Tetragonal Mg2Ti2Zr from first principles

This crystal was built from Mg2Hf2Zr (I4/mmm) by replacing Hf by Ti.

The geometry is from r2SCAN (500 eV cutoff) under symmetry constraints. Values from the hybrid HSE06, PBEsol and the machine-learned potential PET-OMAD-S follow a separate relaxation.

Computing times, on virtual CPUs of a shared Intel Xeon server
Method | k-points | One run
r2SCAN | 12×12×12 | 2.8 min on 1 CPU
PBEsol | 12×12×12 | 2 min on 1 CPU
HSE06 | 10×10×10 | 76 s on 8 CPUs
PET-OMAD-S | n/a | under 1 s on 1 CPU
PBEsol+DMFT (w2dynamics) | 12×12×12 | not given
One run is the wall time to compute the 5-atom cell from scratch, at fixed geometry with those k-points, plus any analysis of its bands, orbitals and charges, which differs between methods. DMFT's k-points and times are for primitive cells, which can have fewer atoms, and one run covers its bands and all the iterations of its loop.

HSE06 tends to make a metal's bands too wide and its moments too large, so a GGA is often nearer to measurement. The density of states is a broadened average over interpolated bands, and can be 20% or more from the value at the Fermi level itself.

Property | r2SCAN | HSE06 | PBEsol | PET-OMAD-S
Formation energy (eV/atom) | 0.089 | 0.113 | 0.088 | 0.100
Volume per atom (Å³) | 20.36 | 20.41 | 19.85 | 19.72
Bulk modulus (GPa) | n/a | n/a | 68 | 63
Density of states at E_F (states/eV per atom) | 0.82 | 0.68 | 0.87 | n/a
Shear modulus (GPa) | n/a | n/a | 31 | 22
Debye temperature from elasticity (K) | n/a | n/a | 344 | 291
Highest phonon at Γ (cm⁻¹) | 267 | n/a | 252 | 249

It has no band gap in r2SCAN, and the states at the Fermi level are mainly Ti d. It has none in HSE06 either. Dynamical mean-field theory (PBEsol+DMFT in w2dynamics; U = 3.7 eV and J = 0.57 eV on Ti d) describes the paramagnet at 600 K. Such results depend on U and J. The paramagnet is a Fermi liquid. It has a mass enhancement of 1.2 and no large unscreened d moment.

At 0 K, r2SCAN finds no imaginary vibration at the zone centre. In r2SCAN it is unstable against its elements.

data_Mg2Ti2Zr
_symmetry_space_group_name_H-M 'I4/mmm'
_symmetry_Int_Tables_number 139
_cell_length_a 3.067
_cell_length_b 3.067
_cell_length_c 21.638
_cell_angle_alpha 90
_cell_angle_beta 90
_cell_angle_gamma 90
loop_
_atom_site_label
_atom_site_fract_x
_atom_site_fract_y
_atom_site_fract_z
Mg1 0 0 0.1977
Zr1 0 0 0
Ti1 0 0 0.4025